Relaxed structures: CdHg5S2Te4

In CdHg5S2Te4, every Cd atom was replaced by Mg, Zn or Pb. Each began in the structure of CdHg5S2Te4, and the atoms and the lattice relaxed within its symmetry.

CdHg5S2Te4 (P3m1), relaxed in N12 (VASP):
{"group": "P3m1", "cell": {"a": 4.489, "c": 21.978}, "sites": [["Cd", "1a", 0, 0, 0.3437], ["Hg", "1a", 0, 0, 0.8136], ["Hg", "1b", "1/3", "2/3", 0.5199], ["Hg", "1b", "1/3", "2/3", 0.991], ["Hg", "1c", "2/3", "1/3", 0.1678], ["Hg", "1c", "2/3", "1/3", 0.6663], ["S", "1b", "1/3", "2/3", 0.6357], ["S", "1c", "2/3", "1/3", 0.7828], ["Te", "1a", 0, 0, 0.4714], ["Te", "1a", 0, 0, 0.9427], ["Te", "1b", "1/3", "2/3", 0.1191], ["Te", "1c", "2/3", "1/3", 0.296]]}

CdHg5S2Te4 (P3m1), relaxed in r2SCAN+rVV10 (our DFT code):
{"group": "P3m1", "cell": {"a": 4.466, "c": 21.888}, "sites": [["Cd", "1a", 0, 0, 0.3442], ["Hg", "1a", 0, 0, 0.8122], ["Hg", "1b", "1/3", "2/3", 0.521], ["Hg", "1b", "1/3", "2/3", 0.9907], ["Hg", "1c", "2/3", "1/3", 0.1679], ["Hg", "1c", "2/3", "1/3", 0.6655], ["S", "1b", "1/3", "2/3", 0.6372], ["S", "1c", "2/3", "1/3", 0.783], ["Te", "1a", 0, 0, 0.4721], ["Te", "1a", 0, 0, 0.9418], ["Te", "1b", "1/3", "2/3", 0.1185], ["Te", "1c", "2/3", "1/3", 0.2958]]}

ZnHg5S2Te4 (P3m1), relaxed in r2SCAN (our DFT code):
{"group": "P3m1", "cell": {"a": 4.441, "c": 21.804}, "sites": [["Hg", "1a", 0, 0, 0.8128], ["Hg", "1b", "1/3", "2/3", 0.5144], ["Hg", "1b", "1/3", "2/3", 0.9949], ["Hg", "1c", "2/3", "1/3", 0.1759], ["Hg", "1c", "2/3", "1/3", 0.6625], ["S", "1b", "1/3", "2/3", 0.6311], ["S", "1c", "2/3", "1/3", 0.7808], ["Te", "1a", 0, 0, 0.4633], ["Te", "1a", 0, 0, 0.9434], ["Te", "1b", "1/3", "2/3", 0.1236], ["Te", "1c", "2/3", "1/3", 0.3049], ["Zn", "1a", 0, 0, 0.3424]]}

PbHg5S2Te4 (P3m1), unstable to distortion according to a learned potential, relaxed in r2SCAN (our DFT code):
{"group": "P3m1", "cell": {"a": 4.49, "c": 23.21}, "sites": [["Hg", "1a", 0, 0, 0.8136], ["Hg", "1b", "1/3", "2/3", 0.5374], ["Hg", "1b", "1/3", "2/3", 0.983], ["Hg", "1c", "2/3", "1/3", 0.1504], ["Hg", "1c", "2/3", "1/3", 0.6744], ["Pb", "1a", 0, 0, 0.3449], ["S", "1b", "1/3", "2/3", 0.649], ["S", "1c", "2/3", "1/3", 0.7875], ["Te", "1a", 0, 0, 0.4904], ["Te", "1a", 0, 0, 0.9384], ["Te", "1b", "1/3", "2/3", 0.1064], ["Te", "1c", "2/3", "1/3", 0.2747]]}

PbHg5S2Te4 (P3m1), unstable to distortion according to a learned potential, relaxed in N12 (VASP):
{"group": "P3m1", "cell": {"a": 4.486, "c": 23.13}, "sites": [["Hg", "1a", 0, 0, 0.8147], ["Hg", "1b", "1/3", "2/3", 0.5357], ["Hg", "1b", "1/3", "2/3", 0.9838], ["Hg", "1c", "2/3", "1/3", 0.1513], ["Hg", "1c", "2/3", "1/3", 0.6745], ["Pb", "1a", 0, 0, 0.3446], ["S", "1b", "1/3", "2/3", 0.6472], ["S", "1c", "2/3", "1/3", 0.7873], ["Te", "1a", 0, 0, 0.4888], ["Te", "1a", 0, 0, 0.9392], ["Te", "1b", "1/3", "2/3", 0.1072], ["Te", "1c", "2/3", "1/3", 0.2757]]}

PbHg5S2Te4 (P3m1), unstable to distortion according to a learned potential, relaxed in r2SCAN+rVV10 (our DFT code):
{"group": "P3m1", "cell": {"a": 4.454, "c": 23.073}, "sites": [["Hg", "1a", 0, 0, 0.8131], ["Hg", "1b", "1/3", "2/3", 0.5382], ["Hg", "1b", "1/3", "2/3", 0.983], ["Hg", "1c", "2/3", "1/3", 0.1505], ["Hg", "1c", "2/3", "1/3", 0.6741], ["Pb", "1a", 0, 0, 0.3455], ["S", "1b", "1/3", "2/3", 0.6496], ["S", "1c", "2/3", "1/3", 0.7874], ["Te", "1a", 0, 0, 0.4904], ["Te", "1a", 0, 0, 0.9378], ["Te", "1b", "1/3", "2/3", 0.1059], ["Te", "1c", "2/3", "1/3", 0.2744]]}

PbHg5S2Te4 (P3m1), held on the lattice of CdHg5S2Te4, relaxed in r2SCAN (our DFT code):
{"group": "P3m1", "cell": {"a": 4.497, "c": 22.032}, "sites": [["Hg", "1a", 0, 0, 0.8099], ["Hg", "1b", "1/3", "2/3", 0.5366], ["Hg", "1b", "1/3", "2/3", 0.9804], ["Hg", "1c", "2/3", "1/3", 0.1487], ["Hg", "1c", "2/3", "1/3", 0.6718], ["Pb", "1a", 0, 0, 0.347], ["S", "1b", "1/3", "2/3", 0.6525], ["S", "1c", "2/3", "1/3", 0.789], ["Te", "1a", 0, 0, 0.4922], ["Te", "1a", 0, 0, 0.9384], ["Te", "1b", "1/3", "2/3", 0.1073], ["Te", "1c", "2/3", "1/3", 0.2762]]}

PbHg5S2Te4 (P3m1), held on the lattice of CdHg5S2Te4, relaxed in PBEsol (our DFT code):
{"group": "P3m1", "cell": {"a": 4.452, "c": 21.845}, "sites": [["Hg", "1a", 0, 0, 0.8096], ["Hg", "1b", "1/3", "2/3", 0.537], ["Hg", "1b", "1/3", "2/3", 0.9806], ["Hg", "1c", "2/3", "1/3", 0.149], ["Hg", "1c", "2/3", "1/3", 0.672], ["Pb", "1a", 0, 0, 0.3473], ["S", "1b", "1/3", "2/3", 0.6522], ["S", "1c", "2/3", "1/3", 0.7894], ["Te", "1a", 0, 0, 0.4917], ["Te", "1a", 0, 0, 0.938], ["Te", "1b", "1/3", "2/3", 0.1072], ["Te", "1c", "2/3", "1/3", 0.2761]]}
